MnCo5Tl6 (Cmmm)

MnCo5Tl6 was built from MnCo5Al6 (Cmmm) by replacing Al by Tl.

Method
We optimised the atoms and lattice with plane-wave PBEsol, keeping the symmetry. For comparison we relaxed it with the machine-learned potential PET-OMat-S and r2SCAN.

Computing times, on virtual CPUs of a shared AMD EPYC server
Method | k-points | One run
PBEsol | 9×9×6 | 2.3 min on 2 CPUs
r2SCAN | 9×9×6 | 2.6 min on 4 CPUs
PET-OMat-S | n/a | under 1 s on 1 CPU
PBEsol+DMFT (w2dynamics) | 8×6×8 | not given
One run is the wall time to compute the 12-atom cell from scratch, at fixed geometry with those k-points, plus any analysis of its bands, orbitals and charges, which differs between methods. DMFT's k-points and times are for primitive cells, which can have fewer atoms, and one run covers its bands and all the iterations of its loop.

The formation energy's elemental references include antiferromagnetic fcc Mn. Bulk MnCo5Tl6 was computed with parallel spins. At its relaxed geometry under PBEsol, the lower of two antiparallel starts ends within 15 meV per magnetic atom, so the true order is left open.

Structure
data_MnCo5Tl6
_symmetry_space_group_name_H-M 'Cmmm'
_symmetry_Int_Tables_number 65
_cell_length_a 4.454
_cell_length_b 13.63
_cell_length_c 6.407
_cell_angle_alpha 90
_cell_angle_beta 90
_cell_angle_gamma 90
loop_
_atom_site_label
_atom_site_fract_x
_atom_site_fract_y
_atom_site_fract_z
Tl1 0 0.5 0.2622
Tl2 0 0.1711 0.2513
Mn1 0 0 0
Co1 0 0 0.5
Co2 0 0.348 0
Co3 0 0.335 0.5

Properties
Formation energy (eV/atom): PBEsol gives 0.569, PET-OMat-S gives 0.591
Spin moment per atom (μB): PBEsol gives 0.63, r2SCAN gives 1.03
Volume per atom (Å³): PBEsol gives 16.21, PET-OMat-S gives 16.57
Bulk modulus (GPa): PET-OMat-S gives 114

It has no band gap in PBEsol, and the states at the Fermi level are mainly Co d. The hybrid HSE06 in a DFT program has no result, as its electronic state failed the program's own checks. Dynamical mean-field theory (PBEsol+DMFT in w2dynamics; U = 7.3 eV and J = 0.88 eV on Co d; U = 6 eV and J = 0.76 eV on Mn d) describes the paramagnet at 600 K. Such results depend on U and J. The paramagnet is a metal whose carriers scatter off the localised d electrons of Mn, so no mass enhancement is given. It has unscreened d moments of up to 3.4 μB.

Stability
At 0 K, PET-OMat-S finds no imaginary vibration in a supercell of 24 atoms. In PBEsol it is unstable against its elements.